Relaxed structures: Cu2CdSiSSe3

Films of Cu2CdSiSSe3 with (010) faces were cut to different thicknesses. Each has the bulk's composition, and bare surfaces. Indices refer to the conventional cell of the ordered crystal (Cm). On the tetragonal axes of the simpler crystal in which S and Se aren't told apart, (010) is of the type {110}. The in-plane lattice was held at the bulk's, and all atoms relaxed.

Cu2CdSiSSe3 (Cm), relaxed in HSE06 (VASP):
{"group": "Cm", "cell": {"a": 8.005, "b": 8.051, "c": 6.7, "beta": 126.07}, "sites": [["Cd", "2a", 0.0104, 0.5, 0.5183], ["Cu", "4b", 0.0016, 0.2364, 0.0003], ["S", "2a", 0.4092, 0.5, 0.7622], ["Se", "2a", 0.3552, 0, 0.7788], ["Se", "4b", 0.3761, 0.278, 0.2556], ["Si", "2a", 0.0012, 0, 0.5189]]}

The (010) surface of Cu2CdSiSSe3 (Cm), 4.0 Å film, relaxed in HSE06 (VASP):
8
Lattice="6.7682 -0.0152 0 -1.9507 6.409 0 0 0 16.7551" pbc="T T F"
Se 2.162 5.007 6.492
Cu 2.98 2.93 7.139
Se 1.218 0.448 8.378
S 4.287 1.617 8.378
Cd 4.198 5.136 8.378
Si 1.365 6.072 8.378
Cu 2.98 2.93 9.616
Se 2.162 5.007 10.263

The (010) surface of Cu2CdSiSSe3 (Cm), 4.0 Å film, relaxed in PBEsol (VASP):
8
Lattice="6.6913 -0.0001 0 -1.9143 6.34 0 0 0 16.7551" pbc="T T F"
Se 2.119 4.929 6.467
Cu 2.995 2.932 7.175
Se 1.169 0.502 8.378
S 4.272 1.61 8.378
Cd 4.165 5.076 8.378
Si 1.341 5.992 8.378
Cu 2.995 2.932 9.58
Se 2.119 4.929 10.288

The (010) surface of Cu2CdSiSSe3 (Cm), 4.0 Å film, relaxed in r2SCAN (VASP):
8
Lattice="6.7273 0.0127 0 -1.9126 6.3773 0 0 0 16.7551" pbc="T T F"
Se 2.131 4.981 6.474
Cu 3.012 2.97 7.167
Se 1.18 0.471 8.378
S 4.285 1.63 8.378
Cd 4.227 5.075 8.378
Si 1.366 6.051 8.378
Cu 3.012 2.97 9.588
Se 2.131 4.981 10.281

The (010) surface of Cu2CdSiSSe3 (Cm), 8.0 Å film, relaxed in HSE06 (VASP):
16
Lattice="6.7682 -0.0152 0 -1.9507 6.409 0 0 0 20.7381" pbc="T T F"
Se 2.398 5.732 6.282
Cu 2.717 3.652 7.139
Se -0.862 5.889 8.104
Si 1.405 6.301 8.167
S 3.336 2.083 8.497
Cd 5.487 3.442 8.846
Se 2.491 5.46 10.039
Cu 4.839 6.196 10.275
Cu 2.431 2.999 10.463
Se 0.082 2.263 10.699
Cd 3.078 0.245 11.892
S -1.023 5.295 12.241
Se 3.497 2.677 12.634
Si 5.764 3.089 12.571
Cu 0.308 0.455 13.599
Se -0.011 2.535 14.456

The (010) surface of Cu2CdSiSSe3 (Cm), 8.0 Å film, relaxed in PBEsol (VASP):
16
Lattice="6.6913 -0.0001 0 -1.9143 6.34 0 0 0 20.7381" pbc="T T F"
Se 2.5 5.679 6.361
Cu 2.77 3.682 7.356
Se -0.879 5.87 8.026
Si 1.408 6.209 8.222
S 3.272 2.061 8.639
Cd 5.368 3.496 8.868
Se 2.453 5.343 10.126
Cu 4.757 6.072 10.177
Se 0.065 2.173 10.612
Cu 2.368 2.902 10.561
Cd 2.98 0.326 11.87
S -1.031 5.231 12.099
Si 5.711 3.039 12.516
Se 3.424 2.7 12.712
Cu 0.382 0.512 13.382
Se 0.111 2.509 14.378

The (010) surface of Cu2CdSiSSe3 (Cm), 8.0 Å film, relaxed in r2SCAN (VASP):
16
Lattice="6.7273 0.0127 0 -1.9126 6.3773 0 0 0 20.7381" pbc="T T F"
Se 2.436 5.7 6.304
Cu 2.742 3.67 7.235
Se -0.854 5.904 8.083
Si 1.425 6.272 8.188
S 3.319 2.087 8.55
Cd 5.447 3.495 8.837
Se 2.495 5.42 10.077
Cu 4.828 6.153 10.251
Cu 2.421 2.958 10.487
Se 0.088 2.225 10.661
Cd 3.039 0.3 11.901
S -1.001 5.269 12.188
Si 5.745 3.089 12.55
Se 3.466 2.722 12.655
Cu 0.335 0.475 13.503
Se 0.029 2.505 14.434

The (010) surface of Cu2CdSiSSe3 (Cm), 11.9 Å film, relaxed in HSE06 (VASP):
24
Lattice="6.7682 -0.0152 0 -1.9507 6.409 0 0 0 24.721" pbc="T T F"
Se 2.365 5.78 6.298
Cu 2.673 3.688 7.093
Se -0.874 5.952 8.146
Si 1.394 6.346 8.198
S 3.36 2.131 8.414
Cd 5.491 3.476 8.749
Se 2.483 5.571 10.09
Cu 2.404 3.154 10.249
Cu 4.87 6.194 10.343
Se 0.128 2.299 10.586
Se 3.559 2.603 12.361
Si 5.775 3.19 12.361
S -1.066 5.358 12.361
Cd 1.349 6.341 12.361
Se 0.128 2.299 14.135
Cu 4.87 6.194 14.378
Cu 2.404 3.154 14.472
Se 2.483 5.571 14.631
Cd 5.491 3.476 15.972
S 3.36 2.131 16.307
Si 1.394 6.346 16.523
Se -0.874 5.952 16.575
Cu 2.673 3.688 17.628
Se 2.365 5.78 18.423

The (010) surface of Cu2CdSiSSe3 (Cm), 11.9 Å film, relaxed in PBEsol (VASP):
24
Lattice="6.6913 -0.0001 0 -1.9143 6.34 0 0 0 24.721" pbc="T T F"
Se 2.402 5.709 6.337
Cu 2.666 3.713 7.299
Se -0.894 5.922 8.164
Si 1.399 6.25 8.241
S 3.333 2.108 8.503
Cd 5.4 3.5 8.844
Se 2.493 5.497 10.155
Cu 2.373 3.125 10.26
Cu 4.842 6.109 10.359
Se 0.162 2.229 10.576
Se 3.474 2.605 12.361
Si 5.723 3.155 12.361
S -1.077 5.334 12.361
Cd 1.306 6.307 12.361
Se 0.162 2.229 14.145
Cu 4.842 6.109 14.362
Cu 2.373 3.125 14.461
Se 2.493 5.497 14.566
Cd 5.4 3.5 15.877
S 3.333 2.108 16.218
Si 1.399 6.25 16.48
Se -0.894 5.922 16.557
Cu 2.666 3.713 17.422
Se 2.402 5.709 18.384

The (010) surface of Cu2CdSiSSe3 (Cm), 11.9 Å film, relaxed in r2SCAN (VASP):
24
Lattice="6.7273 0.0127 0 -1.9126 6.3773 0 0 0 24.721" pbc="T T F"
Se 2.383 5.738 6.304
Cu 2.683 3.699 7.188
Se -0.866 5.956 8.156
Si 1.414 6.314 8.209
S 3.351 2.13 8.457
Cd 5.456 3.514 8.767
Se 2.509 5.545 10.112
Cu 2.398 3.15 10.253
Cu -1.846 6.168 10.348
Se 0.154 2.275 10.579
Se 3.527 2.62 12.361
Si 5.756 3.202 12.361
S -1.063 5.356 12.361
Cd 1.346 6.336 12.361
Se 0.154 2.275 14.142
Cu -1.846 6.168 14.373
Cu 2.398 3.15 14.468
Se 2.509 5.545 14.609
Cd 5.456 3.514 15.954
S 3.351 2.13 16.264
Si 1.414 6.314 16.512
Se -0.866 5.956 16.565
Cu 2.683 3.699 17.533
Se 2.383 5.738 18.417
